Tetragonal CrW3Cu4Al4 from first principles

CrW3Cu4Al4 was modelled from CrCuAl (P4/nmm) by replacing 75% of the Cr by W in an ordered pattern.

Structure relaxed by r2SCAN in a DFT program. Relaxed separately: the hybrid HSE06, PBEsol and the machine-learned potential MACE-MPA-0.

Computing times, on virtual CPUs of a shared AMD EPYC server
Method | k-points | One run
r2SCAN | 8×8×8 | 1.9 min on 1 CPU
PBEsol | 8×8×8 | 81 s on 1 CPU
HSE06 | 8×8×8 | 76 s on 16 CPUs
MACE-MPA-0 | n/a | under 1 s on 1 CPU
One run is the wall time to compute the 12-atom cell from scratch, at fixed geometry with those k-points, plus any analysis of its bands, orbitals and charges, which differs between methods.

The properties listed below are for a state with no moment on Cr. HSE06 tends to make a metal's bands too wide and its moments too large, so a GGA is often nearer to measurement. The density of states is a broadened average over interpolated bands, and can be 20% or more from the value at the Fermi level itself.

The crystal is tetragonal (I4mm). Its primitive cell in extended XYZ format, in Å:
12
Lattice="-3.1158 3.1158 0 -3.1158 -3.1158 0 3.1158 0 8.4844" pbc="T T T"
Al 1.558 0 6.209
Al -1.558 0 6.209
Al -3.116 -1.558 2.256
Al -3.116 1.558 2.256
Cr -4.674 0 0.624
W -1.558 0 0.714
W 0 1.558 7.85
W 0 -1.558 7.85
Cu -4.674 0 3.544
Cu -1.558 0 3.541
Cu 0 1.558 4.927
Cu 0 -1.558 4.927

At 0 K, r2SCAN finds no imaginary vibration at the zone centre, though MACE-MPA-0 finds a vibration that is very soft or unstable. Its r2SCAN energy of mixing from CrCuAl and WCuAl in the P4/nmm structure is +10 meV/atom.

Property | r2SCAN | HSE06 | PBEsol | MACE-MPA-0
Formation energy (eV/atom) | −0.075 | −0.015 | −0.086 | −0.067
Volume per atom (Å³) | 13.73 | 13.87 | 13.59 | 14.00
Bulk modulus (GPa) | n/a | n/a | 177 | n/a
Density of states within 0.4 eV of E_F (states/eV per atom) | 0.39 | 0.25 | 0.45 | n/a
Shear modulus (GPa) | n/a | n/a | 79 | n/a
Debye temperature from elasticity (K) | n/a | n/a | 395 | n/a

It has no band gap in r2SCAN, and the states at the Fermi level are mainly W d and Cr d. It has none in HSE06 either.